Orthorhombic Y3As2PO12 from first principles

This crystal was built from AlPO4 (P6222) by replacing Al by Y, then replacing 66.7% of the P by As in an ordered pattern.

Method
The geometry is from HSE06 (VASP, 520 eV cutoff) under symmetry constraints. Values from r2SCAN (VASP) and the machine-learned potential MACE-MPA-0 follow a separate relaxation.

Computing times, on virtual CPUs of a shared Intel Xeon server
Method | k-points | One run
HSE06 (VASP) | 3×3×2 | 16 min on 16 CPUs
r2SCAN (VASP) | 4×4×2 | 5 min on 4 CPUs
DD-RSH-CAM (VASP) | 2×2×1 | 5.2 min on 4 CPUs
MACE-MPA-0 | n/a | under 1 s on 1 CPU
One run is the wall time to compute the 18-atom cell from scratch, at fixed geometry with those k-points, plus any analysis of its bands, orbitals and charges, which differs between methods. One run of DD-RSH-CAM (VASP) leaves out the run for its permittivity. Semilocal runs correct the energies, forces and stresses of HSE06 (VASP) for a coarse k-mesh, and a single run's time leaves them out.

A machine-learned potential finds that this structure, once disturbed, distorts and gains at least 17 meV per atom. The formation energy's elemental references include orthorhombic P. The HSE06 k-mesh is coarse, which can put its gap about 0.05 eV off.

Structure
{"space_group": "C222 (No. 21)", "abc_angstrom": [5.945, 10.066, 13.188], "angles": [90, 90, 90], "sites": [["O", "8l", 0.0274, 0.2135, 0.7539], ["O", "8l", 0.3511, 0.0883, 0.4335], ["O", "8l", 0.191, 0.6192, 0.0985], ["Y", "2b", 0, 0.5, 0], ["Y", "4k", 0.25, 0.25, 0.3413], ["P", "2c", 0, 0.5, 0.5], ["As", "4k", 0.25, 0.75, 0.1728]]}

Properties
Method | Band gap (eV) | Formation energy (eV/atom) | Volume per atom (Å³) | Harmonic-mean electron mass (m_e)
HSE06 | 5.93 | −2.595 | 21.92 | n/a
r2SCAN | 4.79 | −2.628 | 22.06 | 0.667
MACE-MPA-0 | n/a | −2.553 | 22.59 | n/a

In HSE06 the gap is direct; the valence edge is mainly O p. The hybrid DD-RSH-CAM in the program VASP disagrees on the band gap, giving 8.88 eV.

Stability
At 0 K, MACE-MPA-0 finds it unstable, with imaginary vibration at the zone centre (down to 35i cm⁻¹).